Relaxed structures: Zr3GeO8

One point defect at a time was put into Zr3GeO8: Ge-on-Zr antisite (8-fold site); Zr vacancy (4-fold site). The perfect cell has 24 atoms. Its lattice was held, and the atoms relaxed.

A neutral Ge-on-Zr antisite (8-fold site) in Zr3GeO8 (I-42m), 24-atom cell, relaxed in PBE (Quantum ESPRESSO):
{"group": "Amm2", "cell": {"a": 7.139, "b": 7.139, "c": 10.586}, "sites": [["Ge", "2a", 0, 0, 0.001], ["Ge", "2a", 0, 0, 0.5036], ["Ge", "2b", 0.5, 0, 0.4984], ["O", "4c", 0.1865, 0, 0.6554], ["O", "4c", 0.2138, 0, 0.9101], ["O", "4c", 0.2818, 0, 0.4107], ["O", "4c", 0.3036, 0, 0.161], ["O", "4d", 0, 0.1893, 0.3466], ["O", "4d", 0, 0.2154, 0.0916], ["O", "4e", 0.5, 0.195, 0.8363], ["O", "4e", 0.5, 0.2156, 0.5866], ["Zr", "2b", 0.5, 0, 0.9989], ["Zr", "8f", 0.2466, 0.2489, 0.2503]]}

A neutral Zr vacancy (4-fold site) in Zr3GeO8 (I-42m), 24-atom cell, spin-polarized, relaxed in PBE (Quantum ESPRESSO):
23
Lattice="-2.5239 2.5239 -5.293 2.5239 -2.5239 -5.293 -5.0478 -5.0478 0" pbc="T T T"
O -3.754 -4.134 -9.734
O -1.12 -0.962 -9.604
Zr 0 -2.524 -7.932
Zr -2.524 0 -7.861
O -0.899 -1.008 -6.968
O -4.003 -4.071 -6.935
O -3.492 -6.469 -6.234
O -1.556 -3.626 -6.234
O -3.439 -1.225 -6.19
O -1.608 1.225 -6.19
Zr -5.037 -5.016 -5.298
Ge -7.515 -2.55 -5.294
Ge -2.58 -2.498 -5.294
Zr -5.059 -0.032 -5.298
O -3.817 -3.438 -4.441
O -1.404 -1.562 -4.311
O -0.996 -4 -3.68
O 0.996 -1.048 -3.68
O -4.05 -0.913 -3.587
O -0.998 0.913 -3.587
Zr -5.048 -2.524 -2.718
O -1.625 -1.516 -1.675
O -3.569 -3.501 -1.642
